Relaxed structures: CoNi3Si8

Biaxial strain was applied to CoNi3Si8 in the (010) plane. Positive strain is tensile. The atoms and the rest of the lattice relaxed, so that the only stress is the imposed one.

CoNi3Si8 (Cmmm), relaxed in vdW-DF (SIESTA):
{"group": "Cmmm", "cell": {"a": 7.804, "b": 11.015, "c": 3.903}, "sites": [["Co", "2a", 0, 0, 0], ["Ni", "2b", 0, 0.5, 0], ["Ni", "4f", 0.25, 0.25, 0.5], ["Si", "4j", 0, 0.1218, 0.5], ["Si", "4j", 0, 0.374, 0.5], ["Si", "8p", 0.2459, 0.1241, 0]]}

CoNi3Si8 (Cmmm), +0.75% biaxial strain in the (010) plane, relaxed in r2SCAN (VASP):
{"group": "Cmmm", "cell": {"a": 7.615, "b": 10.608, "c": 3.81}, "sites": [["Co", "2a", 0, 0, 0], ["Ni", "2b", 0, 0.5, 0], ["Ni", "4f", 0.25, 0.25, 0.5], ["Si", "4j", 0, 0.1222, 0.5], ["Si", "4j", 0, 0.374, 0.5], ["Si", "8p", 0.2459, 0.1243, 0]]}

CoNi3Si8 (Cmmm), +0.75% biaxial strain in the (010) plane, relaxed in PBEsol (VASP):
{"group": "Cmmm", "cell": {"a": 7.627, "b": 10.605, "c": 3.819}, "sites": [["Co", "2a", 0, 0, 0], ["Ni", "2b", 0, 0.5, 0], ["Ni", "4f", 0.25, 0.25, 0.5], ["Si", "4j", 0, 0.1221, 0.5], ["Si", "4j", 0, 0.3742, 0.5], ["Si", "8p", 0.2458, 0.1244, 0]]}

CoNi3Si8 (Cmmm), +0.75% biaxial strain in the (010) plane, relaxed in vdW-DF (SIESTA):
{"group": "Cmmm", "cell": {"a": 7.862, "b": 10.918, "c": 3.933}, "sites": [["Co", "2a", 0, 0, 0], ["Ni", "2b", 0, 0.5, 0], ["Ni", "4f", 0.25, 0.25, 0.5], ["Si", "4j", 0, 0.1219, 0.5], ["Si", "4j", 0, 0.3741, 0.5], ["Si", "8p", 0.2458, 0.1242, 0]]}

CoNi3Si8 (Cmmm), +1.5% biaxial strain in the (010) plane, relaxed in r2SCAN (VASP):
{"group": "Cmmm", "cell": {"a": 7.671, "b": 10.519, "c": 3.838}, "sites": [["Co", "2a", 0, 0, 0], ["Ni", "2b", 0, 0.5, 0], ["Ni", "4f", 0.25, 0.25, 0.5], ["Si", "4j", 0, 0.1223, 0.5], ["Si", "4j", 0, 0.3741, 0.5], ["Si", "8p", 0.2457, 0.1244, 0]]}

CoNi3Si8 (Cmmm), +1.5% biaxial strain in the (010) plane, relaxed in PBEsol (VASP):
{"group": "Cmmm", "cell": {"a": 7.684, "b": 10.514, "c": 3.848}, "sites": [["Co", "2a", 0, 0, 0], ["Ni", "2b", 0, 0.5, 0], ["Ni", "4f", 0.25, 0.25, 0.5], ["Si", "4j", 0, 0.1223, 0.5], ["Si", "4j", 0, 0.3742, 0.5], ["Si", "8p", 0.2457, 0.1245, 0]]}

CoNi3Si8 (Cmmm), +1.5% biaxial strain in the (010) plane, relaxed in vdW-DF (SIESTA):
{"group": "Cmmm", "cell": {"a": 7.921, "b": 10.822, "c": 3.962}, "sites": [["Co", "2a", 0, 0, 0], ["Ni", "2b", 0, 0.5, 0], ["Ni", "4f", 0.25, 0.25, 0.5], ["Si", "4j", 0, 0.1221, 0.5], ["Si", "4j", 0, 0.3741, 0.5], ["Si", "8p", 0.2456, 0.1243, 0]]}

CoNi3Si8 (Cmmm), +2.25% biaxial strain in the (010) plane, relaxed in r2SCAN (VASP):
{"group": "Cmmm", "cell": {"a": 7.728, "b": 10.433, "c": 3.867}, "sites": [["Co", "2a", 0, 0, 0], ["Ni", "2b", 0, 0.5, 0], ["Ni", "4f", 0.25, 0.25, 0.5], ["Si", "4j", 0, 0.1226, 0.5], ["Si", "4j", 0, 0.3741, 0.5], ["Si", "8p", 0.2456, 0.1244, 0]]}

CoNi3Si8 (Cmmm), +2.25% biaxial strain in the (010) plane, relaxed in PBEsol (VASP):
{"group": "Cmmm", "cell": {"a": 7.741, "b": 10.425, "c": 3.876}, "sites": [["Co", "2a", 0, 0, 0], ["Ni", "2b", 0, 0.5, 0], ["Ni", "4f", 0.25, 0.25, 0.5], ["Si", "4j", 0, 0.1225, 0.5], ["Si", "4j", 0, 0.3742, 0.5], ["Si", "8p", 0.2456, 0.1245, 0]]}

CoNi3Si8 (Cmmm), +2.25% biaxial strain in the (010) plane, relaxed in vdW-DF (SIESTA):
{"group": "Cmmm", "cell": {"a": 7.979, "b": 10.737, "c": 3.991}, "sites": [["Co", "2a", 0, 0, 0], ["Ni", "2b", 0, 0.5, 0], ["Ni", "4f", 0.25, 0.25, 0.5], ["Si", "4j", 0, 0.1223, 0.5], ["Si", "4j", 0, 0.3741, 0.5], ["Si", "8p", 0.2455, 0.1244, 0]]}

CoNi3Si8 (Cmmm), +2.25% biaxial strain in the (010) plane, other dimensions held, relaxed in r2SCAN (VASP):
{"group": "Cmmm", "cell": {"a": 7.728, "b": 10.699, "c": 3.867}, "sites": [["Co", "2a", 0, 0, 0], ["Ni", "2b", 0, 0.5, 0], ["Ni", "4f", 0.25, 0.25, 0.5], ["Si", "4j", 0, 0.122, 0.5], ["Si", "4j", 0, 0.3741, 0.5], ["Si", "8p", 0.2456, 0.1243, 0]]}

CoNi3Si8 (Cmmm), +2.25% biaxial strain in the (010) plane, other dimensions held, relaxed in PBEsol (VASP):
{"group": "Cmmm", "cell": {"a": 7.741, "b": 10.697, "c": 3.876}, "sites": [["Co", "2a", 0, 0, 0], ["Ni", "2b", 0, 0.5, 0], ["Ni", "4f", 0.25, 0.25, 0.5], ["Si", "4j", 0, 0.122, 0.5], ["Si", "4j", 0, 0.3741, 0.5], ["Si", "8p", 0.2456, 0.1243, 0]]}

CoNi3Si8 (Cmmm), +2.25% biaxial strain in the (010) plane, other dimensions held, relaxed in vdW-DF (SIESTA):
{"group": "Cmmm", "cell": {"a": 7.979, "b": 11.015, "c": 3.991}, "sites": [["Co", "2a", 0, 0, 0], ["Ni", "2b", 0, 0.5, 0], ["Ni", "4f", 0.25, 0.25, 0.5], ["Si", "4j", 0, 0.1219, 0.5], ["Si", "4j", 0, 0.374, 0.5], ["Si", "8p", 0.2455, 0.1241, 0]]}
